TiVO4 (Pmc21)

The starting structure is that of VO2 (Pnma), with half of the V replaced by Ti in one ordered arrangement.

Method
PBEsol: plane-wave DFT, gave the structure
SevenNet-0: machine-learned potential, relaxed for itself
r2SCAN: meta-GGA DFT, at the PBEsol geometry

Computing times, on virtual CPUs of a shared Intel Xeon (Granite Rapids) server
Method | k-points | One run
PBEsol | 8×4×5 | 3.5 min on 2 CPUs
r2SCAN | 8×4×5 | 11 min on 1 CPU
HSE06 | 5×2×3 | 10 min on 2 CPUs
SevenNet-0 | n/a | under 1 s on 1 CPU
One run is the wall time to compute the 12-atom cell from scratch, at fixed geometry with those k-points, plus any analysis of its bands, orbitals and charges, which differs between methods.

PBEsol often misses the gap of magnetic compounds like this one. Bulk TiVO4 was computed with parallel spins. At its relaxed geometry under PBEsol, the lower of two antiparallel starts ends within 15 meV per magnetic atom, so the true order is left open.

Structure
data_TiVO4
_symmetry_space_group_name_H-M 'Pmc21'
_symmetry_Int_Tables_number 26
_cell_length_a 3.769
_cell_length_b 8.69
_cell_length_c 5.831
_cell_angle_alpha 90
_cell_angle_beta 90
_cell_angle_gamma 90
loop_
_atom_site_label
_atom_site_fract_x
_atom_site_fract_y
_atom_site_fract_z
O1 0 0.3417 0.4957
O2 0.5 0.496 0.236
O3 0 0.0262 0.7845
O4 0.5 0.1701 0.4851
Ti1 0 0.1178 0.5107
V1 0.5 0.3881 0.488

Stability
At 0 K, SevenNet-0 finds no imaginary vibration in a supercell of 48 atoms. In PBEsol another structure, of space group I-4m2, lies 12 meV/atom lower.

Properties
Property | Method and value
Formation energy (eV/atom) | PBEsol gives −2.727
Spin moment per atom (μB) | PBEsol gives 0.16, r2SCAN gives 0.17
Volume per atom (Å³) | PBEsol gives 15.91, SevenNet-0 gives 16.91
Bulk modulus (GPa) | SevenNet-0 gives 66

It has no band gap in PBEsol, and the states at the Fermi level are mainly V d.

Experiment
A sample of this composition has been made, with a cell that fits P42/mnm (quoted by Hiroi, 2015).